Relaxed structures: BaSr2CaMg4Co4Ga8

In BaSr2CaMg4Co4Ga8, every Ga atom was replaced by Ge, Cd or Sn. Each began in the structure of BaSr2CaMg4Co4Ga8, and the atoms and the lattice relaxed within its symmetry.

BaSr2CaMg4Co4Ga8 (I4/mmm), relaxed in HSE06:
{"group": "I4/mmm", "cell": {"a": 6.556, "c": 19.079}, "sites": [["Ba", "2b", 0, 0, 0.5], ["Ca", "2a", 0, 0, 0], ["Co", "8g", 0, 0.5, 0.1254], ["Ga", "16m", 0.2234, 0.2234, 0.1255], ["Mg", "4c", 0, 0.5, 0], ["Mg", "4d", 0, 0.5, 0.25], ["Sr", "4e", 0, 0, 0.2682]]}

BaSr2CaMg4Co4Ge8 (I4/mmm), unstable to distortion according to a learned potential, relaxed in PBEsol:
{"group": "I4/mmm", "cell": {"a": 6.48, "c": 19.006}, "sites": [["Ba", "2b", 0, 0, 0.5], ["Ca", "2a", 0, 0, 0], ["Co", "8g", 0, 0.5, 0.125], ["Ge", "16m", 0.2287, 0.2287, 0.1247], ["Mg", "4c", 0, 0.5, 0], ["Mg", "4d", 0, 0.5, 0.25], ["Sr", "4e", 0, 0, 0.2658]]}

BaSr2CaMg4Co4Ge8 (I4/mmm), unstable to distortion according to a learned potential, relaxed in HSE06:
{"group": "I4/mmm", "cell": {"a": 6.501, "c": 19.046}, "sites": [["Ba", "2b", 0, 0, 0.5], ["Ca", "2a", 0, 0, 0], ["Co", "8g", 0, 0.5, 0.1253], ["Ge", "16m", 0.2268, 0.2268, 0.1243], ["Mg", "4c", 0, 0.5, 0], ["Mg", "4d", 0, 0.5, 0.25], ["Sr", "4e", 0, 0, 0.2669]]}

BaSr2CaMg4Co4Cd8 (I4/mmm), unstable to distortion according to a learned potential, relaxed in PBEsol:
{"group": "I4/mmm", "cell": {"a": 7.04, "c": 19.182}, "sites": [["Ba", "2b", 0, 0, 0.5], ["Ca", "2a", 0, 0, 0], ["Cd", "16m", 0.2267, 0.2267, 0.1252], ["Co", "8g", 0, 0.5, 0.1251], ["Mg", "4c", 0, 0.5, 0], ["Mg", "4d", 0, 0.5, 0.25], ["Sr", "4e", 0, 0, 0.2672]]}

BaSr2CaMg4Co4Cd8 (I4/mmm), unstable to distortion according to a learned potential, relaxed in HSE06:
{"group": "I4/mmm", "cell": {"a": 7.128, "c": 19.215}, "sites": [["Ba", "2b", 0, 0, 0.5], ["Ca", "2a", 0, 0, 0], ["Cd", "16m", 0.2314, 0.2314, 0.1251], ["Co", "8g", 0, 0.5, 0.1251], ["Mg", "4c", 0, 0.5, 0], ["Mg", "4d", 0, 0.5, 0.25], ["Sr", "4e", 0, 0, 0.2637]]}

BaSr2CaMg4Co4Sn8 (I4/mmm), relaxed in PBEsol:
{"group": "I4/mmm", "cell": {"a": 6.948, "c": 19.511}, "sites": [["Ba", "2b", 0, 0, 0.5], ["Ca", "2a", 0, 0, 0], ["Co", "8g", 0, 0.5, 0.125], ["Mg", "4c", 0, 0.5, 0], ["Mg", "4d", 0, 0.5, 0.25], ["Sn", "16m", 0.2371, 0.2371, 0.1247], ["Sr", "4e", 0, 0, 0.2593]]}

BaSr2CaMg4Co4Sn8 (I4/mmm), relaxed in HSE06:
{"group": "I4/mmm", "cell": {"a": 6.98, "c": 19.579}, "sites": [["Ba", "2b", 0, 0, 0.5], ["Ca", "2a", 0, 0, 0], ["Co", "8g", 0, 0.5, 0.1251], ["Mg", "4c", 0, 0.5, 0], ["Mg", "4d", 0, 0.5, 0.25], ["Sn", "16m", 0.2367, 0.2367, 0.1247], ["Sr", "4e", 0, 0, 0.2595]]}

BaSr2CaMg4Co4Sn8 (I4/mmm), held on the lattice of BaSr2CaMg4Co4Ga8, relaxed in r2SCAN:
{"group": "I4/mmm", "cell": {"a": 6.553, "c": 19.109}, "sites": [["Ba", "2b", 0, 0, 0.5], ["Ca", "2a", 0, 0, 0], ["Co", "8g", 0, 0.5, 0.1253], ["Mg", "4c", 0, 0.5, 0], ["Mg", "4d", 0, 0.5, 0.25], ["Sn", "16m", 0.2376, 0.2376, 0.1247], ["Sr", "4e", 0, 0, 0.2582]]}

BaSr2CaMg4Co4Sn8 (I4/mmm), held on the lattice of BaSr2CaMg4Co4Ga8, relaxed in PBEsol:
{"group": "I4/mmm", "cell": {"a": 6.511, "c": 19.06}, "sites": [["Ba", "2b", 0, 0, 0.5], ["Ca", "2a", 0, 0, 0], ["Co", "8g", 0, 0.5, 0.1252], ["Mg", "4c", 0, 0.5, 0], ["Mg", "4d", 0, 0.5, 0.25], ["Sn", "16m", 0.239, 0.239, 0.1248], ["Sr", "4e", 0, 0, 0.2574]]}

BaSr2CaMg4Co4Sn8 (I4/mmm), held on the lattice of BaSr2CaMg4Co4Ga8, relaxed in HSE06:
{"group": "I4/mmm", "cell": {"a": 6.557, "c": 19.079}, "sites": [["Ba", "2b", 0, 0, 0.5], ["Ca", "2a", 0, 0, 0], ["Co", "8g", 0, 0.5, 0.1253], ["Mg", "4c", 0, 0.5, 0], ["Mg", "4d", 0, 0.5, 0.25], ["Sn", "16m", 0.2384, 0.2384, 0.1247], ["Sr", "4e", 0, 0, 0.258]]}
